Relaxed structures: SrAuP

In SrAuP, every Sr atom was replaced by Ca, Ba or Eu. Each began in the structure of SrAuP, and the atoms and the lattice relaxed within its symmetry.

SrAuP (P-6m2), relaxed in PBEsol (VASP):
{"group": "P-6m2", "cell": {"a": 4.286, "c": 12.723}, "sites": [["Au", "1d", "1/3", "2/3", 0.5], ["Au", "2i", "2/3", "1/3", 0.1651], ["P", "1f", "2/3", "1/3", 0.5], ["P", "2h", "1/3", "2/3", 0.17], ["Sr", "1a", 0, 0, 0], ["Sr", "2g", 0, 0, 0.3338]]}

CaAuP (P-6m2), relaxed in PBEsol (VASP):
{"group": "P-6m2", "cell": {"a": 4.212, "c": 11.879}, "sites": [["Au", "1d", "1/3", "2/3", 0.5], ["Au", "2i", "2/3", "1/3", 0.1623], ["Ca", "1a", 0, 0, 0], ["Ca", "2g", 0, 0, 0.3337], ["P", "1f", "2/3", "1/3", 0.5], ["P", "2h", "1/3", "2/3", 0.1733]]}

BaAuP (P-6m2), relaxed in PBEsol (VASP):
{"group": "P-6m2", "cell": {"a": 4.357, "c": 13.556}, "sites": [["Au", "1d", "1/3", "2/3", 0.5], ["Au", "2i", "2/3", "1/3", 0.1665], ["Ba", "1a", 0, 0, 0], ["Ba", "2g", 0, 0, 0.3336], ["P", "1f", "2/3", "1/3", 0.5], ["P", "2h", "1/3", "2/3", 0.1675]]}
